Computed properties of Ti2MoCoIr2Si3 (Amm2)

Ti2MoCoIr2Si3 was derived from Ti2MoCo3Si3 (Amm2; itself made from TiCoSi by substitution) by replacing 66.7% of the Co by Ir in an ordered pattern.

Method
r2SCAN: meta-GGA DFT (VASP), gave the structure
PBEsol: plane-wave DFT (VASP), relaxed for itself
PET-OMat-S: machine-learned potential, relaxed for itself

Computing times, on virtual CPUs of a shared Intel Xeon server
Method | k-points | One run
r2SCAN (VASP) | 10×7×7 | not given
r2SCAN (GPAW) | 10×7×7 | 5.6 min on 8 CPUs
PBEsol (VASP) | 10×7×7 | not given
TM (VASP) | 10×7×7 | not given
PET-OMat-S | n/a | under 1 s on 1 CPU
One run is the wall time to compute the 9-atom cell from scratch, at fixed geometry with those k-points, plus any analysis of its bands, orbitals and charges, which differs between methods.

The properties listed below are for a state with no moment on Co. The density of states is a broadened average over interpolated bands, and can be 20% or more from the value at the Fermi level itself.

Properties
Property | r2SCAN | PBEsol | PET-OMat-S
Formation energy (eV/atom) | −0.798 | −0.826 | −0.771
Volume per atom (Å³) | 13.80 | 13.62 | 13.98
Bulk modulus (GPa) | n/a | n/a | 212
Density of states within 0.4 eV of E_F (states/eV per atom) | 0.67 | 0.74 | n/a

It has no band gap in r2SCAN, and the states at the Fermi level are mainly Mo d, Ti d and Co d.

Stability
At 0 K, PET-OMat-S finds no imaginary vibration in a supercell of 72 atoms. Its r2SCAN energy of mixing from Ti2MoCo3Si3 and Ti2MoIr3Si3 in the Amm2 structure is −3 meV/atom.

Structure
data_Ti2MoCoIr2Si3
_symmetry_space_group_name_H-M 'Amm2'
_symmetry_Int_Tables_number 38
_cell_length_a 3.745
_cell_length_b 10.649
_cell_length_c 6.226
_cell_angle_alpha 90
_cell_angle_beta 90
_cell_angle_gamma 90
loop_
_atom_site_label
_atom_site_fract_x
_atom_site_fract_y
_atom_site_fract_z
Si1 0 0.1565 0.4971
Si2 0.5 0 0.9964
Ti1 0.5 0.2087 0.2139
Ir1 0 0.3704 0.3812
Co1 0 0 0.2421
Mo1 0.5 0 0.577